Crystal record: Mg3Y3RhAgCu (P-6)

The starting structure is a calculated one from the Open Quantum Materials Database.

Structure relaxed by r2SCAN in the program VASP. Also run on that structure: the hybrid HSE06 (VASP). Relaxed separately: PBEsol (Quantum ESPRESSO) and the machine-learned potential PET-MAD-S 1.6.

Computing times, on virtual CPUs of a shared Intel Xeon server
Method | k-points | One run
r2SCAN (VASP) | 5×5×8 | not given
r2SCAN (GPAW) | 5×5×8 | 12 min on 8 CPUs
PBEsol (Quantum ESPRESSO) | 5×5×8 | not given
LAK (VASP) | 5×5×8 | not given
HSE06 (VASP) | 6×6×8 | not given
MN12-SX (VASP) | 6×6×8 | not given
PET-MAD-S 1.6 | n/a | under 1 s on 1 CPU
PBEsol+DMFT (w2dynamics) | 8×6×6 | not given
One run is the wall time to compute the 9-atom cell from scratch, at fixed geometry with those k-points, plus any analysis of its bands, orbitals and charges, which differs between methods. HSE06 (VASP) takes its exact exchange from every second k-point along each axis. MN12-SX (VASP) takes its exact exchange from every second k-point along each axis. DMFT's k-points and times are for primitive cells, which can have fewer atoms, and one run covers its bands and all the iterations of its loop.

HSE06 tends to make a metal's bands too wide and its moments too large, so a GGA is often nearer to measurement. The density of states is a broadened average over interpolated bands, and can be 20% or more from the value at the Fermi level itself.

The crystal is hexagonal, P-6 (No. 174), with a = 7.593 Å, c = 3.938 Å. Its sites are Mg 3k (0.0910, 0.6647, 1/2); Cu 1c (1/3, 2/3, 0); Y 3j (0.3085, 0.0657, 0); Rh 1b (0, 0, 1/2); Ag 1f (2/3, 1/3, 1/2).

At 0 K, PET-MAD-S 1.6 finds no imaginary vibration in a supercell of 18 atoms.

Formation energy (eV/atom): r2SCAN gives −0.421, PBEsol gives −0.393, PET-MAD-S 1.6 gives −0.416
Volume per atom (Å³): r2SCAN gives 21.85, PBEsol gives 21.18, PET-MAD-S 1.6 gives 22.06
Bulk modulus (GPa): PET-MAD-S 1.6 gives 58
Density of states at E_F (states/eV per atom): r2SCAN gives 0.78, HSE06 gives 0.63, PBEsol gives 0.82

It has no band gap in r2SCAN. It has none in HSE06 or MN12-SX either. With 6×6×10 k-points in place of 5×5×8, r2SCAN gives a density of states at E_F of 0.85 states/eV per atom. Dynamical mean-field theory (PBEsol+DMFT in w2dynamics; U = 4.5 eV and J = 0.67 eV on Rh d) describes the paramagnet at 600 K. Such results depend on U and J. The paramagnet is a Fermi liquid. It has a mass enhancement of 1.0 and no large unscreened d moment.